Computed properties of Fe4Pt2Pd5Ni5 (Cm)

The starting structure is that of Ni3Fe (Pm-3m), with 1/6 of the Ni replaced by Pt and 5/12 of the Ni replaced by Pd in one ordered arrangement.

The geometry is from PBEsol (our DFT code, 420 eV cutoff) under symmetry constraints. Single-point runs followed with OFR2 (VASP). Values from the machine-learned potential PET-OMat-S follow a separate relaxation.

Computing times, on virtual CPUs of a shared AMD EPYC server
Method | k-points | One run
PBEsol (our DFT code) | 6×6×6 | 2.4 min on 4 CPUs
OFR2 (VASP) | 6×6×6 | not given
r2SCAN (VASP) | 6×6×6 | not given
HSE12s (our DFT code) | 6×6×6 | 11 min on 16 CPUs
HSE06 (our DFT code) | 6×6×6 | 7.6 min on 16 CPUs
PET-OMat-S | n/a | under 1 s on 1 CPU
One run is the wall time to compute the 16-atom cell from scratch, at fixed geometry with those k-points, plus any analysis of its bands, orbitals and charges, which differs between methods.

OFR2 is an orbital-free form of r2SCAN, made for metals, which takes the density's Laplacian in place of the kinetic energy density. The density of states is a broadened average over interpolated bands, and can be 20% or more from the value at the Fermi level itself. Bulk Fe4Pt2Pd5Ni5 was computed with parallel spins. At its relaxed geometry under PBEsol, one antiparallel start ends about 30 meV per magnetic atom higher, and no other order was tried.

Property | PBEsol | PET-OMat-S | OFR2
Formation energy (eV/atom) | −0.088 | −0.111 | n/a
Bulk modulus (GPa) | 217 | 142 | n/a
Density of states within 0.4 eV of E_F (states/eV per atom) | 0.94 | n/a | 0.82
Shear modulus (GPa) | 93 | 80 | n/a

The hybrid HSE12s in our DFT code disagrees on the density of states within 0.4 eV of E_F, giving 0.24 states/eV per atom. The hybrid HSE06 in our DFT code disagrees on the density of states within 0.4 eV of E_F, giving 0.28 states/eV per atom.

At 0 K, PBEsol finds no imaginary vibration at the zone centre.

Monoclinic, Cm (No. 8), with a = 10.423 Å, b = 7.485 Å, c = 5.223 Å, β = 91.9°
Fe 2a (0.0001, 0, 0.001), 2a (0.5002, 0, 0.999), 2a (0.2542, 0, 0.492), 2a (0.7459, 0, 0.507)
Ni 4b (0.3757, 0.242, 0.251), 4b (0.1240, 0.258, 0.750), 2a (0.5003, 0, 0.498)
Pd 2a (0.7551, 0, 0.003), 4b (0.3768, 0.244, 0.746), 2a (0.2460, 0, 0.995), 2a (0.9995, 0, 0.502)
Pt 4b (0.1229, 0.256, 0.255)